CsV2F7 (C2/c)

The starting structure is that of CsSb2F7 (C2/c), with Sb replaced by V.

Method
VASP relaxed the atoms and the lattice in PBE+U, with PBE PAW potentials (F, V_pv, Cs_sv), a 520 eV cutoff, Gaussian smearing of 0.05 eV, U = 3.25 eV on V d and 4×4×4 k-points along the computed cell's own vectors. r2SCAN was run once at that geometry, with no U, from the same starting spins. The spins are collinear and spin–orbit coupling is left out, so no moment has an orbital part. An atom's moment is the part within a sphere round it, so the atoms' moments needn't add up to the cell's. In a test, such moments on V to Ni lay typically 0.2 to 0.4 μB from measured ordered moments. In a test, a search of spin orders like the one below ended with antiparallel spins for three in four known antiferromagnets, and with parallel ones for seven in eight ferromagnets.

Computing times, on virtual CPUs of a shared Intel Xeon server
Method | k-points | Work | Runs | Total CPU time
PBE+U (VASP) | 4×4×4 | 1 cell of 20 atoms, relaxed | 9 | 18 h
r2SCAN (VASP) | 4×4×4 | 1 cell of 20 atoms, fixed geometry | 1 | 4.3 h
A total includes any relaxation, mostly from another method's geometry, and further runs for band edges, spin states, other properties or references, whose cells and meshes can differ.

The atoms moved far, or the cell changed much in shape, as it relaxed. So its bonds may not be those of the starting structure. The relaxed crystal lies within 0.1 Å of the higher symmetry I4/mcm. In a test of crystals so near a higher symmetry, about one in twenty had stopped over 1 meV per atom short of its minimum. The PBE+U formation energy is against the pure elements, each relaxed by the same method but with no U on V. It includes the fitted corrections of Wang et al. (2021) that the Materials Project uses: −0.462 eV for each F and −1.700 eV for each V. In a test on known compounds, such values lay typically 0.05 eV per atom from measured enthalpies, and over 0.18 in one case of ten. It doesn't show whether the crystal is stable against other compounds.

Structure
The crystal is monoclinic (C2/c). Its 20-atom cell in POSCAR format:
CsV2F7
1.0
10.9597 -2.7686 1.3516
10.9597 2.7686 1.3516
0.7301 0 5.5247
F V Cs
14 4 2
Direct
0.5503 0.6378 0.9597
0.0487 0.1358 0.8545
0.4287 0.9351 0.5681
0.6378 0.5503 0.4597
0.9351 0.4287 0.0681
0.9513 0.8642 0.1455
0.4497 0.3622 0.0403
0.5713 0.0649 0.4319
0.2548 0.7452 0.75
0.7452 0.2548 0.25
0.0649 0.5713 0.9319
0.1358 0.0487 0.3545
0.8642 0.9513 0.6455
0.3622 0.4497 0.5403
0.1579 0.6579 0.8419
0.6579 0.1579 0.3419
0.3421 0.8421 0.6581
0.8421 0.3421 0.1581
0 0.5 0.5
0.5 0 0

Spin moments in μB, in the same order of atoms:
PBE+U: 0.01 0.01 0.00 0.01 0.00 0.01 0.01 0.00 0.00 0.00 0.00 0.01 0.01 0.01 1.90 1.90 1.90 1.90 0.00 0.00
r2SCAN: 0.01 0.01 0.00 0.01 0.00 0.01 0.01 0.00 −0.01 −0.01 0.00 0.01 0.01 0.01 1.87 1.87 1.87 1.87 0.00 0.00

Results
Net spin moment of the 20-atom cell: PBE+U gives 8.00 μB, r2SCAN gives 8.00 μB
Formation energy: PBE+U gives −3.232 eV/atom
Volume: PBE+U gives 16.49 Å³ per atom

In PBE+U the state given has parallel spins, and a gap at the computed k-points. Its spins started with sizes of 3 μB on V. The crystal was first relaxed from a start with parallel spins, and two other patterns of signs were then tried at that geometry. The first state is the one given. The nearest other had antiparallel spins that cancel, and lay within 1 meV per atom of V of it, above or below. So small a difference leaves the true order open. The relaxation kept the symmetry of the atoms and their starting spins. Any distortions of under 0.02 Å were then averaged out.